Relaxed structures from a DFT study of interstitial Mo in C (Fd-3m); neutral

They can include metastable forms, forms that only their symmetry keeps from distorting, and reference structures, such as a clean host or a free molecule. Many lattices were held, and may come from another functional.

A supercell with the defect (64 C and 1 Mo atoms), relaxed in r2SCAN:
65
Lattice="0 0 7.1222 0 -7.1222 0 7.1222 0 0" pbc="T T T"
Mo 5.629 -1.196 0.306
C 0.522 -6.622 0.431
C 2.223 -4.895 0.447
C 3.943 -3.19 0.432
C 0.616 -3.116 0.376
C 2.269 -1.322 0.432
C 3.961 -6.623 0.494
C 5.789 -4.888 0.471
C 0.055 -2.07 1.18
C 3.074 -5.76 1.345
C 6.678 -5.778 1.334
C 1.368 -4.011 1.321
C 3.115 -2.227 1.337
C 1.424 -0.38 1.34
C 4.799 -4.1 1.37
C 5.972 -2.401 1.51
C 4.698 -0.255 1.57
C 2.239 -6.641 2.233
C 0.429 -4.876 2.215
C 3.953 -4.94 2.245
C 2.234 -3.121 2.231
C 0.616 -1.266 2.226
C 5.774 -6.642 2.277
C 3.943 -1.322 2.3
C 5.553 -3.289 2.399
C 1.324 -5.773 3.109
C 3.094 -4.019 3.129
C 6.639 -4.028 3.137
C 1.368 -2.211 3.121
C 6.694 -0.459 3.093
C 4.895 -5.779 3.159
C 4.799 -2.261 3.209
C 3.083 -0.443 3.155
C 0.449 -6.675 3.991
C 4.009 -6.686 4.029
C 2.21 -4.9 4.01
C 5.782 -4.913 4.022
C 0.429 -3.105 3.986
C 3.953 -3.135 4.049
C 5.789 -1.361 3.998
C 2.223 -1.338 4.005
C 3.122 -5.795 4.905
C 6.681 -5.768 4.878
C 1.324 -3.999 4.883
C 4.895 -4.049 4.889
C 3.074 -2.236 4.87
C 6.678 -2.224 4.888
C 4.915 -0.466 4.891
C 1.37 -0.446 4.858
C 3.961 -1.384 5.733
C 0.522 -1.321 5.732
C 2.243 -6.673 5.783
C 5.839 -6.647 5.757
C 0.449 -4.881 5.785
C 4.009 -4.919 5.796
C 5.774 -3.167 5.752
C 2.239 -3.123 5.751
C 4.698 -2.46 6.487
C 6.937 -0.282 6.514
C 1.424 -2.23 6.612
C 4.915 -5.782 6.698
C 1.37 -5.748 6.678
C 3.083 -4.045 6.675
C 6.694 -3.983 6.691
C 3.132 -0.447 6.679

A supercell with the defect (216 C and 1 Mo atoms), relaxed in r2SCAN:
217
Lattice="0 0 10.6834 0 -10.6834 0 10.6834 0 0" pbc="T T T"
Mo 9.193 -1.201 0.309
C 0.541 -10.174 0.427
C 4.025 -10.222 0.441
C 2.257 -8.423 0.44
C 0.447 -6.669 0.445
C 4.005 -6.677 0.444
C 2.252 -4.912 0.442
C 5.752 -4.932 0.444
C 7.482 -3.2 0.435
C 0.634 -3.118 0.369
C 4.014 -3.121 0.44
C 2.292 -1.312 0.422
C 7.505 -10.182 0.496
C 5.768 -8.434 0.452
C 9.356 -8.45 0.45
C 7.561 -6.684 0.45
C 9.338 -4.895 0.467
C 5.775 -1.341 0.45
C 0.067 -2.076 1.185
C 3.147 -9.315 1.336
C 6.63 -9.302 1.349
C 10.247 -9.336 1.332
C 1.34 -7.555 1.334
C 4.883 -7.559 1.339
C 8.455 -7.565 1.343
C 3.122 -5.793 1.332
C 6.636 -5.826 1.344
C 10.233 -5.783 1.339
C 1.39 -4.02 1.319
C 4.886 -4.018 1.337
C 3.141 -2.22 1.33
C 6.647 -2.234 1.345
C 1.45 -0.37 1.333
C 4.895 -0.437 1.341
C 8.342 -4.111 1.37
C 9.542 -2.409 1.518
C 8.249 -0.254 1.575
C 2.283 -10.191 2.224
C 5.762 -10.225 2.244
C 0.45 -8.45 2.227
C 4.01 -8.44 2.229
C 7.558 -8.441 2.242
C 2.222 -6.668 2.225
C 5.764 -6.692 2.233
C 9.343 -6.678 2.233
C 7.495 -4.966 2.242
C 0.432 -4.881 2.214
C 4.002 -4.903 2.229
C 2.256 -3.117 2.226
C 5.767 -3.127 2.237
C 0.634 -1.258 2.228
C 4.014 -1.33 2.23
C 9.333 -10.194 2.28
C 7.481 -1.324 2.31
C 9.099 -3.296 2.406
C 1.346 -9.338 3.113
C 4.887 -9.336 3.127
C 3.11 -7.559 3.118
C 6.666 -7.568 3.129
C 10.237 -7.562 3.121
C 1.327 -5.775 3.112
C 4.883 -5.795 3.122
C 8.436 -5.811 3.132
C 3.121 -4.008 3.118
C 6.637 -4.028 3.138
C 10.197 -4.037 3.146
C 1.389 -2.21 3.129
C 4.886 -2.227 3.128
C 10.254 -0.456 3.097
C 3.135 -0.431 3.123
C 8.459 -9.31 3.161
C 8.342 -2.259 3.22
C 6.616 -0.442 3.17
C 0.45 -10.24 4.002
C 4.008 -10.23 4.016
C 7.556 -10.232 4.029
C 5.782 -8.458 4.016
C 2.225 -8.45 4.007
C 9.345 -8.439 4.029
C 0.442 -6.672 4.005
C 3.997 -6.677 4.01
C 7.557 -6.688 4.022
C 2.219 -4.892 4.001
C 5.764 -4.909 4.019
C 9.334 -4.927 4.036
C 0.432 -3.105 3.991
C 4.002 -3.12 4.012
C 9.338 -1.358 4.004
C 2.252 -1.333 4.021
C 5.752 -1.334 4.042
C 7.495 -3.132 4.075
C 3.115 -9.342 4.896
C 6.673 -9.346 4.911
C 10.241 -9.345 4.897
C 1.334 -7.561 4.893
C 4.891 -7.567 4.901
C 8.455 -7.566 4.914
C 3.108 -5.785 4.895
C 6.667 -5.795 4.905
C 10.229 -5.798 4.908
C 1.327 -4.002 4.885
C 4.883 -4.012 4.904
C 8.436 -4.022 4.921
C 3.122 -2.222 4.903
C 6.636 -2.234 4.935
C 10.233 -2.229 4.892
C 1.342 -0.443 4.894
C 4.884 -0.442 4.913
C 8.455 -0.448 4.899
C 2.231 -10.233 5.78
C 5.786 -10.237 5.795
C 9.351 -10.24 5.785
C 0.449 -8.453 5.781
C 4.006 -8.456 5.788
C 7.566 -8.461 5.797
C 2.223 -6.674 5.784
C 5.781 -6.683 5.792
C 9.345 -6.683 5.793
C 0.442 -4.896 5.781
C 3.997 -4.9 5.787
C 7.557 -4.912 5.798
C 2.222 -3.116 5.778
C 5.764 -3.123 5.802
C 9.343 -3.123 5.788
C 0.447 -1.336 5.778
C 4.005 -1.334 5.786
C 7.561 -1.341 5.794
C 1.344 -9.339 6.665
C 4.901 -9.346 6.679
C 8.462 -9.35 6.679
C 3.117 -7.564 6.674
C 6.677 -7.573 6.683
C 10.24 -7.562 6.672
C 1.334 -5.783 6.671
C 4.891 -5.791 6.677
C 8.455 -5.804 6.676
C 3.11 -4.008 6.669
C 6.666 -4.019 6.678
C 10.237 -4.012 6.672
C 1.341 -2.224 6.665
C 4.883 -2.229 6.669
C 8.455 -2.233 6.675
C 3.129 -0.442 6.661
C 6.677 -0.448 6.679
C 10.245 -0.444 6.668
C 0.465 -10.229 7.544
C 9.346 -4.92 7.549
C 4.01 -3.119 7.55
C 2.257 -1.33 7.533
C 5.769 -1.342 7.544
C 4.015 -10.234 7.56
C 7.574 -10.243 7.572
C 2.232 -8.451 7.561
C 5.791 -8.462 7.571
C 9.356 -8.445 7.554
C 0.449 -6.672 7.562
C 4.006 -6.679 7.565
C 7.566 -6.687 7.57
C 2.225 -4.897 7.559
C 5.783 -4.906 7.567
C 0.45 -3.117 7.559
C 7.559 -3.132 7.551
C 9.356 -1.341 7.559
C 3.132 -9.337 8.447
C 10.255 -9.314 8.424
C 1.344 -7.555 8.449
C 8.459 -4.051 8.42
C 1.346 -4.003 8.448
C 4.887 -4.017 8.446
C 3.147 -2.226 8.425
C 6.63 -2.239 8.412
C 10.248 -2.222 8.446
C 8.472 -0.462 8.449
C 1.394 -0.438 8.401
C 4.904 -0.444 8.448
C 6.687 -9.354 8.463
C 4.901 -7.569 8.456
C 8.462 -7.569 8.46
C 3.115 -5.786 8.452
C 6.673 -5.801 8.456
C 10.241 -5.787 8.455
C 2.26 -10.221 9.33
C 5.793 -10.238 9.348
C 9.403 -10.2 9.309
C 4.015 -8.451 9.343
C 0.464 -8.434 9.339
C 2.231 -6.67 9.342
C 5.786 -6.685 9.347
C 9.351 -6.675 9.35
C 0.45 -4.892 9.349
C 4.008 -4.907 9.339
C 7.556 -4.919 9.342
C 9.334 -3.17 9.304
C 2.283 -3.114 9.301
C 5.762 -3.134 9.334
C 7.506 -1.385 9.293
C 0.542 -1.317 9.282
C 4.025 -1.332 9.332
C 7.574 -8.462 9.353
C 8.248 -2.466 10.047
C 10.508 -0.278 10.071
C 1.393 -9.291 10.231
C 4.904 -9.338 10.237
C 3.129 -7.552 10.235
C 6.677 -7.569 10.241
C 10.245 -7.558 10.237
C 1.342 -5.784 10.237
C 4.884 -5.803 10.235
C 8.455 -5.789 10.241
C 6.616 -4.06 10.235
C 3.136 -4.013 10.224
C 10.255 -3.988 10.25
C 1.45 -2.224 10.163
C 4.895 -2.231 10.231
C 6.661 -0.455 10.25
C 3.154 -0.428 10.222
C 8.471 -9.339 10.255

A supercell with the defect (64 C and 1 Mo atoms), relaxed in HSE06 with r2SCAN's correction to the forces for the k-mesh:
65
Lattice="0 0 7.0868 0 -7.0868 0 7.0868 0 0" pbc="T T T"
Mo 5.597 -1.184 0.298
C 0.52 -6.589 0.43
C 2.213 -4.871 0.444
C 3.924 -3.175 0.431
C 0.611 -3.103 0.372
C 2.257 -1.317 0.43
C 3.941 -6.59 0.488
C 5.761 -4.864 0.467
C 0.051 -2.053 1.168
C 3.057 -5.73 1.338
C 6.645 -5.749 1.328
C 1.359 -3.99 1.316
C 3.098 -2.215 1.331
C 1.415 -0.377 1.333
C 4.775 -4.077 1.362
C 5.935 -2.384 1.496
C 4.673 -0.252 1.564
C 2.23 -6.608 2.222
C 0.429 -4.853 2.203
C 3.934 -4.916 2.233
C 2.223 -3.106 2.219
C 0.611 -1.258 2.216
C 5.749 -6.609 2.264
C 3.924 -1.318 2.287
C 5.526 -3.275 2.387
C 1.317 -5.744 3.094
C 4.87 -5.749 3.143
C 3.078 -3.998 3.114
C 6.607 -4.006 3.121
C 1.359 -2.2 3.106
C 6.659 -0.456 3.078
C 3.066 -0.439 3.139
C 4.775 -2.247 3.193
C 3.99 -6.654 4.007
C 0.447 -6.643 3.971
C 2.2 -4.877 3.989
C 5.754 -4.888 4.001
C 0.429 -3.091 3.965
C 3.935 -3.121 4.029
C 5.761 -1.354 3.976
C 2.213 -1.331 3.983
C 3.057 -2.224 4.846
C 1.362 -0.442 4.834
C 3.105 -5.764 4.88
C 6.648 -5.738 4.854
C 1.317 -3.978 4.859
C 4.87 -4.027 4.865
C 6.645 -2.212 4.865
C 4.89 -0.462 4.868
C 5.809 -6.614 5.726
C 5.748 -3.151 5.721
C 2.229 -3.109 5.721
C 3.941 -1.375 5.702
C 0.521 -1.317 5.702
C 2.232 -6.64 5.753
C 0.447 -4.858 5.755
C 3.99 -4.894 5.766
C 4.673 -2.448 6.454
C 6.902 -0.277 6.48
C 1.362 -5.718 6.644
C 3.066 -4.023 6.641
C 1.415 -2.217 6.58
C 3.115 -0.443 6.646
C 4.89 -5.752 6.664
C 6.659 -3.962 6.659

A supercell with the defect (64 C and 1 Mo atoms), relaxed in PBEsol with r2SCAN's correction to the forces for the k-mesh:
65
Lattice="0 0 7.1099 0 -7.1099 0 7.1099 0 0" pbc="T T T"
Mo 5.612 -1.18 0.293
C 0.522 -6.611 0.432
C 2.22 -4.886 0.446
C 3.938 -3.184 0.433
C 0.612 -3.114 0.372
C 2.265 -1.321 0.431
C 3.955 -6.612 0.489
C 5.78 -4.88 0.468
C 0.051 -2.058 1.17
C 6.667 -5.768 1.332
C 3.067 -5.749 1.343
C 1.363 -4.003 1.321
C 3.109 -2.223 1.335
C 1.42 -0.379 1.337
C 4.791 -4.091 1.367
C 5.949 -2.391 1.5
C 4.685 -0.25 1.572
C 2.237 -6.63 2.229
C 0.431 -4.869 2.21
C 3.947 -4.933 2.241
C 2.23 -3.117 2.226
C 0.612 -1.262 2.224
C 5.768 -6.632 2.271
C 3.938 -1.324 2.294
C 5.544 -3.288 2.397
C 1.321 -5.762 3.104
C 3.088 -4.012 3.125
C 6.63 -4.019 3.132
C 1.363 -2.208 3.116
C 6.681 -0.459 3.088
C 3.076 -0.44 3.15
C 4.886 -5.768 3.153
C 4.791 -2.254 3.204
C 0.449 -6.664 3.983
C 4.003 -6.675 4.02
C 2.207 -4.893 4.002
C 5.774 -4.904 4.014
C 0.431 -3.101 3.978
C 3.947 -3.132 4.042
C 5.78 -1.359 3.989
C 2.22 -1.336 3.996
C 1.367 -0.443 4.85
C 3.115 -5.783 4.896
C 6.67 -5.756 4.869
C 1.321 -3.992 4.875
C 4.886 -4.04 4.881
C 3.067 -2.231 4.861
C 6.667 -2.219 4.881
C 4.906 -0.463 4.884
C 5.828 -6.636 5.745
C 5.768 -3.161 5.742
C 2.237 -3.12 5.74
C 3.955 -1.379 5.721
C 0.522 -1.322 5.721
C 2.239 -6.662 5.772
C 0.449 -4.874 5.774
C 4.003 -4.911 5.785
C 4.685 -2.458 6.473
C 6.928 -0.274 6.496
C 1.42 -2.224 6.602
C 4.906 -5.771 6.686
C 1.367 -5.737 6.666
C 3.076 -4.037 6.663
C 6.681 -3.975 6.682
C 3.126 -0.445 6.667
